Crystal record: ZnTiO2Cl2 (Pmm2)

This crystal was built from CdTiO2Cl2 (Pmm2; itself made from CrOCl by substitution) by replacing Cd by Zn.

Method
Structure relaxed by PBE+D3(BJ) in the program VASP. Also run on that structure: G0W0@PBE (ABINIT), MS2 (GPAW) and the hybrid PBEsol0 (VASP).

Computing times, on virtual CPUs of a shared server
Method | k-points | One run
PBE+D3(BJ) (VASP) | 7×7×3 | not given
MS2 (GPAW) | 7×7×3 | 5.1 min on 2 CPUs
PBEsol0 (VASP) | 4×4×2 | not given
G0W0@PBE (ABINIT) | 3×3×1 | not given
One run is the wall time to compute the 6-atom cell from scratch, at fixed geometry with those k-points, plus any analysis of its bands, orbitals and charges, which differs between methods.

The G0W0@PBE gap is rough, as its k-mesh is coarse.

Properties
Band gap (eV): PBE+D3(BJ) gives 2.21, G0W0@PBE gives 4.48, MS2 gives 2.61, PBEsol0 gives 4.20
Formation energy (eV/atom): PBE+D3(BJ) gives −1.999
Volume per atom (Å³): PBE+D3(BJ) gives 16.69
Highest TO phonon at Γ (cm⁻¹): PBE+D3(BJ) gives 535

In PBE+D3(BJ) the gap is nearly direct; the valence edge is mainly Cl p; the conduction edge is mainly Ti d.

Stability
At 0 K, PBE+D3(BJ) finds it unstable against strain.

Structure
The crystal is orthorhombic (Pmm2). Its primitive cell in extended XYZ format, in Å:
6
Lattice="3.3415 0 0 0 3.7167 0 0 0 8.0625" pbc="T T T"
O 1.671 0 7.429
O 0 1.858 0.255
Cl 0 1.858 5.4
Cl 1.671 0 2.725
Ti 1.671 1.858 7.192
Zn 0 0 1.187

Ti has 2 Cl at 2.45 and 4 O at 1.87 to 2.01 Å; Zn has 2 Cl at 2.27 and 4 O at 2.08 to 2.47 Å.